Crystal record: Na3PS2Se2 (Fmm2)

The starting structure is that of Na3PS4 (I-43m), with half of the S replaced by Se in one ordered arrangement.

How was it computed?
PBE: plane-wave DFT (our DFT code), gave the structure
HSE03: hybrid DFT (VASP), at the PBE geometry
PET-OMAD-S: machine-learned potential, relaxed for itself

Computing times, on virtual CPUs of a shared Intel Xeon (Granite Rapids) server
Method | k-points | One run
PBE (our DFT code) | 5×5×5 | 53 s on 1 CPU
r2SCAN (our DFT code) | 5×5×5 | 30 s on 1 CPU
HSE03 (VASP) | 3×3×3 | not given
PET-OMAD-S | n/a | under 1 s on 1 CPU
One run is the wall time to compute the 8-atom cell from scratch, at fixed geometry with those k-points, plus any analysis of its bands, orbitals and charges, which differs between methods.

The formation energy's elemental references include orthorhombic P and the S8 molecule.

Where are the atoms?
data_Na3PS2Se2
_symmetry_space_group_name_H-M 'Fmm2'
_symmetry_Int_Tables_number 42
_cell_length_a 9.755
_cell_length_b 10.632
_cell_length_c 7.327
_cell_angle_alpha 90
_cell_angle_beta 90
_cell_angle_gamma 90
loop_
_atom_site_label
_atom_site_fract_x
_atom_site_fract_y
_atom_site_fract_z
Na1 0 0 0.4738
Na2 0.25 0.25 0.057
P1 0 0 0.9877
S1 0.1725 0 0.1495
Se1 0 0.3254 0.3127

P has 2 S at 2.06 and 2 Se at 2.26 Å.

What does the calculation predict?
Property | Method and value
Band gap (eV) | PBE gives 1.60, HSE03 gives 2.36
Formation energy (eV/atom) | PBE gives −0.829, PET-OMAD-S gives −0.824
Volume per atom (Å³) | PBE gives 23.75, PET-OMAD-S gives 22.36
Mean static permittivity | PBE gives 11.5
Bulk modulus (GPa) | PBE gives 21, PET-OMAD-S gives 22
Harmonic-mean electron mass (m_e) | PBE gives 0.653

In PBE the gap is direct; the valence edge is mainly Se p; the conduction edge is mainly P s, Se p and S p.

What is known of its stability?
At 0 K, PBE finds no imaginary vibration at the zone centre, though PET-OMAD-S finds it unstable, with imaginary vibration in a supercell of 64 atoms (down to 25i cm⁻¹).